Crystal record: Ge2SnO4 (C2/m)

Ge2SnO4 was built from Cd2SnO4 (C2/m) by replacing Cd by Ge.

r2SCAN: meta-GGA DFT (VASP), gave the structure
HSE06: hybrid DFT (VASP), at the r2SCAN geometry
PBEsol: plane-wave DFT (VASP), relaxed for itself
MACE-MPA-0: machine-learned potential, relaxed for itself

Computing times, on virtual CPUs of a shared Intel Xeon server
Method | k-points | One run
r2SCAN (VASP) | 11×7×11 | not given
r2SCAN (GPAW) | 11×7×11 | 11 min on 8 CPUs
PBEsol (VASP) | 11×7×11 | not given
SCAN (VASP) | 11×7×11 | not given
OFR2 (VASP) | 11×7×11 | not given
r2SCANh (VASP) | 6×4×6 | not given
HSE06 (VASP) | 6×4×6 | not given
HSE06+BSE (VASP) | 8×5×8 | not given
MACE-MPA-0 | n/a | under 1 s on 1 CPU
One run is the wall time to compute the 7-atom cell from scratch, at fixed geometry with those k-points, plus any analysis of its bands, orbitals and charges, which differs between methods. The time of a method with +BSE in its name includes its semilocal bands and screening, but not the run whose gap it borrows.

The cell's proportions changed by 70% as it relaxed.

The crystal is monoclinic (C2/m). Its primitive cell in POSCAR format:
Ge2SnO4
1.0
0 3.1544 0
-2.2515 0 4.0583
7.3178 -1.5772 0.933
O Ge Sn
4 2 1
Direct
0.1016 0.4504 0.2032
0.8984 0.5496 0.7968
0.4262 0.1014 0.8523
0.5738 0.8986 0.1477
0.3349 0.3068 0.6698
0.6651 0.6932 0.3302
0 0 0

Sn has 6 O at 2.07 Å; Ge has 3 O at 1.92 to 1.96 Å.

Property | r2SCAN | HSE06 | PBEsol | MACE-MPA-0
Band gap (eV) | 2.00 | 2.50 | 1.25 | n/a
Formation energy (eV/atom) | −1.491 | n/a | −1.441 | −1.517
Volume per atom (Å³) | 14.33 | n/a | 13.90 | 14.83
Bulk modulus (GPa) | n/a | n/a | n/a | 58
Harmonic-mean electron mass (m_e) | 0.456 | n/a | 0.405 | n/a
Harmonic-mean hole mass (m_e) | 1.00 | n/a | 0.85 | n/a

In r2SCAN the gap is indirect; the valence edge is mainly O p and Ge s; the conduction edge is mainly Ge p, O p and Sn s. Excitons were added by the Bethe-Salpeter equation (HSE06+BSE, in VASP), on r2SCAN bands moved rigidly to the gap of HSE06. The equation's k-mesh and limited bands can put its refractive index 5% off, or 10% near the absorption edge. HSE06's gap is often 1 to 3 eV too narrow in a wide-gap crystal, and about 1 eV in a thin film, which puts the excitons too low by as much, and an index up to 15% too high. In HSE06+BSE, the mean refractive index at 589 nm is 2.64.

At 0 K, MACE-MPA-0 finds no imaginary vibration in a supercell of 56 atoms.